Sc2HfPt2 (P-3m1)

Sc2HfPt2 was built from Sc2HfIr2 (P-3m1) by replacing Ir by Pt.

How was it computed?
We optimised the atoms and lattice with plane-wave r2SCAN in our DFT code, keeping the symmetry. For comparison we relaxed it with the hybrid HSE06 (our DFT code).

Computing times, on virtual CPUs of a shared AMD EPYC server
Method | k-points | One run
r2SCAN (our DFT code) | 9×9×6 | 40 s on 1 CPU
SCAN (VASP) | 9×9×6 | not given
TM (VASP) | 9×9×6 | not given
HSE06 (our DFT code) | 7×7×5 | 34 s on 4 CPUs
HSEsol (our DFT code) | 7×7×5 | 31 s on 4 CPUs
One run is the wall time to compute the 5-atom cell from scratch, at fixed geometry with those k-points, plus any analysis of its bands, orbitals and charges, which differs between methods.

The plasma energy is the unscreened one, from the bands' slopes on the Fermi surface, which was sampled on a fine grid of its own, and not on the k-mesh. It is not the plasmon's energy, which is shifted by transitions between bands. Among metals that have been measured, Drude fits to optical data mostly come within 10% of such values for simple and noble metals. They are up to about 40% lower for transition metals and their compounds, and lower still for strongly correlated ones. The mean over directions is a root mean square. Spin-orbit coupling can matter with Hf and Pt: in tests on metals with 5d elements, it lowered the plasma energy by 5% typically and 17% at most. The resistivity is only the part that phonons cause in a perfect, ordered crystal, by the Boltzmann equation with harmonic phonons and no thermal expansion. In tests, half of 74 compounds measured 1.1 to 2 times r2SCAN's value, or 1.2 to 2.1 times PBEsol's, in part from their defects. A quarter measured more, carbides often several times as much, and a few about a third less than was computed. Spin-orbit coupling is left out, and can matter with Hf or Pt: in tests with Ta, W, Re, Ir and Pt, leaving it out put the resistivity 4 to 36% low. The mean over directions is the inverse of the mean conductivity, and is near a polycrystal's value. HSE06 tends to make a metal's bands too wide and its moments too large, so a GGA is often nearer to measurement.

Where are the atoms?
The crystal is trigonal (P-3m1). Its primitive cell in fractional coordinates:
a, b, c = 4.532, 4.532, 5.752 Å; α, β, γ = 90°, 90°, 120°
Sc 0.3333 0.6667 0.3466
Sc 0.6667 0.3333 0.6534
Hf 0 0 0
Pt 0.3333 0.6667 0.833
Pt 0.6667 0.3333 0.167

What does the calculation predict?
Method | Formation energy (eV/atom) | Volume per atom (Å³) | Resistivity from phonons at 300 K (mean over directions), in μΩ cm | Drude plasma energy (mean over directions), in eV
r2SCAN | −1.064 | 20.46 | 33.3 | 3.12
HSE06 | −1.122 | 20.53 | n/a | n/a

It has no band gap in r2SCAN. It has none in HSE06 or HSEsol either.

What is known of its stability?
At 0 K, r2SCAN finds no imaginary vibration in a supercell of 160 atoms.